Relaxed structures: Ba2N

In Ba2N, every Ba atom was replaced by Ca or Sr. Each began in the structure of Ba2N, and the atoms and the lattice relaxed within its symmetry.

Ba2N (R-3m), relaxed in rev-vdW-DF2 (VASP):
{"group": "R-3m", "cell": {"a": 3.963, "c": 22.389}, "sites": [["Ba", "6c", 0, 0, 0.2666], ["N", "3a", 0, 0, 0]]}

Ca2N (R-3m), relaxed in rev-vdW-DF2 (VASP):
{"group": "R-3m", "cell": {"a": 3.58, "c": 18.982}, "sites": [["Ca", "6c", 0, 0, 0.2673], ["N", "3a", 0, 0, 0]]}

Sr2N (R-3m), relaxed in rev-vdW-DF2 (VASP):
{"group": "R-3m", "cell": {"a": 3.819, "c": 20.616}, "sites": [["N", "3a", 0, 0, 0], ["Sr", "6c", 0, 0, 0.2667]]}

Sr2N (R-3m), held on the lattice of Ba2N, relaxed in rev-vdW-DF2 (VASP):
{"group": "R-3m", "cell": {"a": 3.963, "c": 22.391}, "sites": [["N", "3a", 0, 0, 0], ["Sr", "6c", 0, 0, 0.2723]]}
